Ba3SrS2H4 (Cm)

This crystal was built from Ba2SH2 (P-3m1) by replacing 25% of the Ba by Sr in an ordered pattern.

Method
The geometry is from r2SCAN (VASP, 520 eV cutoff) under symmetry constraints. Single-point runs followed with the hybrid HSE06 (Quantum ESPRESSO). Values from PBEsol (GPAW) follow a separate relaxation.

Computing times, on virtual CPUs of a shared Intel Xeon server
Method | k-points | One run
r2SCAN (VASP) | 5×5×5 | not given
PBEsol (GPAW) | 5×5×5 | 5.4 min on 2 CPUs
r2SCAN-L (VASP) | 5×5×5 | not given
SOGGA11-X (VASP) | 3×3×3 | not given
HSE06 (Quantum ESPRESSO) | 3×3×3 | not given
RPA@r2SCAN (VASP) | n/a | not given
One run is the wall time to compute the 10-atom cell from scratch, at fixed geometry with those k-points, plus any analysis of its bands, orbitals and charges, which differs between methods. The RPA's time for a cell covers about twenty starts of its program, on the primitive cell and several k-meshes, which count as one run.

The HSE06 k-mesh misses a band edge, which was reached by a step of 0.11 eV along the r2SCAN bands. The formation energy's elemental references include the S8 molecule.

Structure
data_Ba3SrS2H4
_symmetry_space_group_name_H-M 'Cm'
_symmetry_Int_Tables_number 8
_cell_length_a 16.375
_cell_length_b 4.435
_cell_length_c 7.686
_cell_angle_alpha 90
_cell_angle_beta 117.86
_cell_angle_gamma 90
loop_
_atom_site_label
_atom_site_fract_x
_atom_site_fract_y
_atom_site_fract_z
H1 0.3048 0 0.9757
H2 0.8111 0 0.4749
H3 0.6865 0 0.0051
H4 0.1881 0 0.5368
S1 0.0036 0 0.9981
S2 0.5042 0 0.5088
Sr1 0.1253 0 0.7902
Ba1 0.6275 0 0.2949
Ba2 0.8741 0 0.2061
Ba3 0.3748 0 0.7093

Stability
At 0 K, PBEsol finds no imaginary vibration at the zone centre. Its r2SCAN energy of mixing from Ba2SH2 and Sr2SH2 in the P-3m1 structure is +10 meV/atom. The RPA's numerical error is about 5 meV per atom in a crystal with a clear gap and 15 in one without, or at times three times that, so it doesn't resolve smaller differences. In RPA@r2SCAN (VASP), at the r2SCAN geometry, this crystal's formation energy from the elements is −1.350 eV/atom, and its energy of mixing from Ba2SH2 and Sr2SH2 in the P-3m1 structure is 11.0 meV/atom.

Properties
Method | Band gap (eV) | Formation energy (eV/atom) | Volume per atom (Å³) | Bulk modulus (GPa)
r2SCAN | 2.34 | −1.330 | 24.68 | 37
HSE06 | 2.92 | n/a | n/a | n/a
PBEsol | 1.76 | −1.157 | 23.78 | 39

In r2SCAN the gap is indirect; the valence edge is mainly S p and H s; the conduction edge is mainly Ba d. SOGGA11-X typically makes a semiconductor's gap 1.6 eV too wide. The hybrid SOGGA11-X in the program VASP disagrees on the band gap, giving 4.60 eV.